Relaxed structures: Cu2HgSnS2Se2

In Cu2HgSnS2Se2, a fraction x of the Cu atoms was replaced by Ag. Every composition used one cell of 16 atoms with 4 of these sites, and the atoms and the lattice relaxed.

Cu2HgSnS2Se2 (P1), relaxed in GAM (VASP):
16
Lattice="0.0068 -4.1782 -5.8404 -0.0083 -4.1654 5.8313 -8.2776 -0.0017 0.0108" pbc="T T T"
Sn -8.236 -4.147 -2.688
Cu -4.208 -4.092 -2.607
S -2.087 -4.3 -1.401
S -6.21 -4.172 -1.265
Cu -6.087 -2.131 -0.186
Cu -6.121 -6.192 0.007
Cu -2.178 -6.207 -0.032
Hg -2.148 -2.176 0.192
Se -0.012 -6.36 1.394
Se -8.06 -2.012 1.528
Se -4.141 -6.302 1.57
Se -4.349 -1.994 1.689
Hg -8.234 -4.27 3.1
Sn -4.184 -4.2 3.06
S -2.21 -4.029 4.544
S -6.063 -4.165 4.659

Cu3AgHg2Sn2S4Se4 (P1), relaxed in PBEsol (VASP):
16
Lattice="-0.023 -4.1081 -5.7121 -0.0211 -4.048 5.6692 -7.97 -0.044 -0.0009" pbc="T T T"
Sn -0.045 -4.091 -2.671
Cu -4.074 -3.975 -2.548
S -5.961 -4.339 -1.317
S -2.157 -4.264 -1.324
Ag -5.735 -2.184 -0.298
Cu -2.122 -6.099 0.023
Cu -5.963 -6.148 0.051
Hg -2.066 -2.154 0.07
Se -0.061 -6.151 1.312
Se -7.792 -2.023 1.432
Se -4.037 -6.215 1.5
Se -4.082 -1.827 1.695
Sn -4.029 -4.059 2.936
Hg -7.978 -4.168 3
S -5.911 -3.935 4.504
S -2.096 -3.901 4.487

Cu3AgHg2Sn2S4Se4 (P1), relaxed in GAM (VASP):
16
Lattice="-0.0164 -4.2549 -5.9386 -0.0114 -4.22 5.9136 -8.3147 -0.0278 -0.0031" pbc="T T T"
Sn -8.322 -4.277 -2.753
Cu -4.229 -4.145 -2.682
S -6.275 -4.445 -1.413
S -2.11 -4.379 -1.401
Ag -6.108 -2.228 -0.2
Cu -6.169 -6.355 -0.001
Cu -2.218 -6.327 -0.022
Hg -2.188 -2.212 0.094
Se -0.03 -6.473 1.453
Se -4.182 -6.359 1.612
Se -8.229 -2.068 1.593
Se -4.239 -1.993 1.785
Hg -8.271 -4.362 3.11
Sn -4.174 -4.218 3.096
S -6.088 -4.087 4.628
S -2.219 -4.082 4.623

CuAgHgSnS2Se2 (P1), relaxed in PBEsol (VASP):
16
Lattice="-0.0202 -4.1203 -5.801 -0.0266 -4.0891 5.7785 -8.0447 -0.0468 0.005" pbc="T T T"
Sn -8.053 -4.131 -2.705
Cu -4.154 -4.036 -2.597
S -2.169 -4.141 -1.462
S -6.017 -4.336 -1.309
Ag -5.856 -2.175 -0.229
Cu -5.988 -6.174 -0.002
Ag -2.14 -6.105 0.072
Hg -2.102 -2.169 0.12
Se -7.954 -6.243 1.412
Se -7.901 -2.043 1.506
Se -4.21 -6.284 1.61
Se -4.134 -1.886 1.741
Sn -4.088 -4.128 2.995
Hg -8.005 -4.203 3.079
S -2.112 -4.073 4.468
S -5.946 -3.979 4.603

CuAgHgSnS2Se2 (P1), relaxed in GAM (VASP):
16
Lattice="-0.0113 -4.2768 -6.0431 -0.0351 -4.2665 6.0353 -8.3784 -0.0464 0.0173" pbc="T T T"
Sn -8.366 -4.301 -2.79
Cu -4.316 -4.221 -2.704
S -2.125 -4.278 -1.55
S -6.336 -4.459 -1.404
Cu -6.182 -6.381 -0.073
Ag -6.179 -2.215 -0.139
Ag -2.219 -6.365 0.119
Hg -2.216 -2.261 0.119
Se -8.257 -6.572 1.574
Se -4.394 -6.452 1.739
Se -8.311 -2.099 1.67
Se -4.266 -2.067 1.843
Hg -8.349 -4.406 3.202
Sn -4.257 -4.307 3.165
S -2.264 -4.288 4.615
S -6.146 -4.128 4.733

CuAg3Hg2Sn2S4Se4 (P1), relaxed in PBEsol (VASP):
16
Lattice="-0.011 -4.1268 -5.9523 -0.0098 -4.1401 5.9609 -8.0373 -0.0208 0" pbc="T T T"
Sn -8.037 -4.107 -2.792
Cu -4.048 -4.11 -2.685
S -5.976 -4.159 -1.466
S -2.119 -4.15 -1.467
Ag -5.907 -2.133 -0.102
Ag -5.934 -6.107 0.021
Ag -2.178 -6.127 -0.001
Hg -2.112 -2.155 0.117
Se -0.037 -6.261 1.524
Se -7.937 -2.054 1.607
Se -4.047 -6.358 1.768
Se -4.115 -1.948 1.812
Sn -4.037 -4.195 3.1
Hg -7.997 -4.242 3.175
S -2.096 -4.12 4.626
S -5.924 -4.11 4.651

CuAg3Hg2Sn2S4Se4 (P1), relaxed in GAM (VASP):
16
Lattice="-0.0156 -4.2981 -6.2259 -0.0065 -4.3021 6.2281 -8.3694 -0.0221 -0.0054" pbc="T T T"
Sn -8.375 -4.275 -2.91
Cu -4.245 -4.217 -2.801
S -6.32 -4.343 -1.604
S -2.108 -4.284 -1.577
Ag -6.173 -2.25 -0.088
Ag -6.188 -6.389 0.013
Ag -2.242 -6.382 -0.002
Hg -2.215 -2.24 0.128
Se -0.033 -6.557 1.684
Se -8.312 -2.07 1.729
Se -4.203 -6.51 1.873
Se -4.246 -2.119 1.911
Hg -8.305 -4.393 3.275
Sn -4.186 -4.365 3.259
S -6.11 -4.301 4.762
S -2.231 -4.311 4.765

Ag2HgSnS2Se2 (P1), relaxed in PBEsol (VASP):
16
Lattice="-0.0231 -4.2113 -5.8919 -0.019 -4.2114 5.892 -8.2504 -0.042 -0.0026" pbc="T T T"
Sn -0.036 -4.161 -2.716
Ag -4.236 -4.159 -2.615
S -6.338 -4.278 -1.297
S -2.066 -4.232 -1.349
Ag -6.092 -2.144 -0.134
Ag -6.168 -6.358 0.017
Ag -2.143 -6.317 -0.026
Hg -2.099 -2.154 0.134
Se -0.043 -6.399 1.542
Se -4.145 -6.37 1.615
Se -8.132 -2.061 1.605
Se -4.217 -2.075 1.693
Sn -4.145 -4.275 3.022
Hg -8.227 -4.309 3.091
S -6.084 -4.214 4.535
S -2.164 -4.21 4.531

Ag2HgSnS2Se2 (P1), relaxed in GAM (VASP):
16
Lattice="-0.0204 -4.3827 -6.1417 -0.0145 -4.3777 6.138 -8.6499 -0.0345 -0.0038" pbc="T T T"
Ag -4.405 -4.374 -2.772
Sn -0.025 -4.32 -2.792
S -6.711 -4.413 -1.431
S -2.04 -4.364 -1.428
Ag -6.442 -2.209 -0.103
Ag -6.462 -6.559 0.031
Ag -2.273 -6.583 -0.028
Hg -2.234 -2.23 0.147
Se -0.053 -6.708 1.681
Se -4.345 -6.543 1.731
Se -8.598 -2.064 1.737
Se -4.393 -2.276 1.77
Hg -8.55 -4.472 3.155
Sn -4.322 -4.462 3.187
S -6.296 -4.364 4.647
S -2.324 -4.412 4.652
